Computed properties of MgZnW2O8 (P2)

The starting structure is that of ZnWO4 (P2/c), with half of the Zn replaced by Mg in one ordered arrangement.

The geometry is from PBE (Quantum ESPRESSO, 50 Ry cutoff) under symmetry constraints. Single-point runs followed with the hybrid B3LYP (VASP) and r2SCAN (VASP). Values from the machine-learned potential MACE-MPA-0 follow a separate relaxation.

Computing times, on virtual CPUs of a shared server
Method | k-points | One run
PBE (Quantum ESPRESSO) | 5×4×5 | 2.1 min on 6 CPUs
r2SCAN (VASP) | 5×4×5 | not given
B3LYP (VASP) | 3×2×3 | not given
MACE-MPA-0 | n/a | under 1 s on 1 CPU
One run is the wall time to compute the 12-atom cell from scratch, at fixed geometry with those k-points, plus any analysis of its bands, orbitals and charges, which differs between methods.

Spin-orbit coupling is left out of the properties listed below, though the crystal holds W.

{"space_group": "P2 (No. 3)", "abc_angstrom": [4.739, 5.782, 4.975], "angles": [90, 90.63, 90], "sites": [["O", "2e", 0.2158, 0.1078, 0.1858], ["O", "2e", 0.2146, 0.8942, 0.6861], ["O", "2e", 0.2568, 0.3765, 0.6487], ["O", "2e", 0.2564, 0.627, 0.1524], ["Mg", "1d", 0.5, 0.6704, 0.5], ["Zn", "1c", 0.5, 0.319, 0], ["W", "1b", 0, 0.1804, 0.5], ["W", "1a", 0, 0.8192, 0]]}

Mg has 6 O at 2.08 to 2.19 Å; Zn has 6 O at 2.05 to 2.26 Å; W has 6 O at 1.81 to 2.16 Å.

Property | Method and value
Band gap (eV) | PBE gives 3.09, B3LYP gives 4.68, r2SCAN gives 3.32
Formation energy (eV/atom) | PBE gives −2.165
Volume per atom (Å³) | PBE gives 11.36, MACE-MPA-0 gives 11.56
Bulk modulus (GPa) | MACE-MPA-0 gives 131
Harmonic-mean electron mass (m_e) | r2SCAN gives 1.775

In PBE the valence edge is mainly O p; the conduction edge is mainly W d.

At 0 K, MACE-MPA-0 finds no imaginary vibration in a supercell of 48 atoms.